Crystal record: BaSr2Zn (P4/mmm)

The starting structure is a calculated one from the Alexandria database (agm003172461).

Our DFT code relaxed the cell in PBEsol, with our DFT code's soft PAW datasets, plane waves to 420 eV, Gaussian smearing of 0.1 eV. A copy was also relaxed with the hybrid HSE06 (our DFT code).

Computing times, on virtual CPUs of a shared AMD EPYC server
Method | k-points | One run
PBEsol (our DFT code) | 10×10×4 | 28 s on 1 CPU
r2SCAN (our DFT code) | 10×10×4 | 41 s on 1 CPU
OFR2 (VASP) | 10×10×4 | not given
HSE06 (our DFT code) | 8×8×3 | 26 s on 4 CPUs
One run is the wall time to compute the 4-atom cell from scratch, at fixed geometry with those k-points, plus any analysis of its bands, orbitals and charges, which differs between methods.

The plasma energy is the unscreened one, from the bands' slopes on the Fermi surface, which was sampled on a fine grid of its own, and not on the k-mesh. It is not the plasmon's energy, which is shifted by transitions between bands. Among metals that have been measured, Drude fits to optical data mostly come within 10% of such values for simple and noble metals. They are up to about 40% lower for transition metals and their compounds, and lower still for strongly correlated ones. The mean over directions is a root mean square. The product ρλ of resistivity and mean free path follows from the Fermi surface alone, which was sampled on a fine grid of its own, and not on the k-mesh. It assumes one mean free path λ for all electrons, and gives neither ρ nor λ by itself. The smaller it is, the less resistivity a thin film's or wire's surfaces add. As a guide to real films it is rough: among metals that have been measured, fits to resistivity against thickness match it for some, and are larger for most, at times tenfold. The mean over directions is a harmonic one. HSE06 tends to make a metal's bands too wide and its moments too large, so a GGA is often nearer to measurement.

The crystal is tetragonal, P4/mmm (No. 123), with a = 3.955 Å, c = 10.405 Å. Its sites are Zn 1b (0, 0, 1/2); Sr 2h (1/2, 1/2, 0.3248); Ba 1a (0, 0, 0).

At 0 K, PBEsol finds an imaginary vibration in a supercell of 288 atoms, which may only come from too few k-points, though PBEsol in the program VASP finds no imaginary vibration at the zone centre.

Property | Method and value
Formation energy (eV/atom) | PBEsol gives −0.057, HSE06 gives −0.055
Volume per atom (Å³) | PBEsol gives 40.69, HSE06 gives 45.53
Drude plasma energy (mean over directions), in eV | PBEsol gives 3.22
Resistivity times mean free path, ρλ (mean over directions), in 10⁻¹⁶ Ω m² | PBEsol gives 18.2

It has no band gap in PBEsol. It has none in HSE06 either. r2SCAN in our DFT code disagrees on the resistivity times mean free path, ρλ (mean over directions), giving 22.8 × 10⁻¹⁶ Ω m².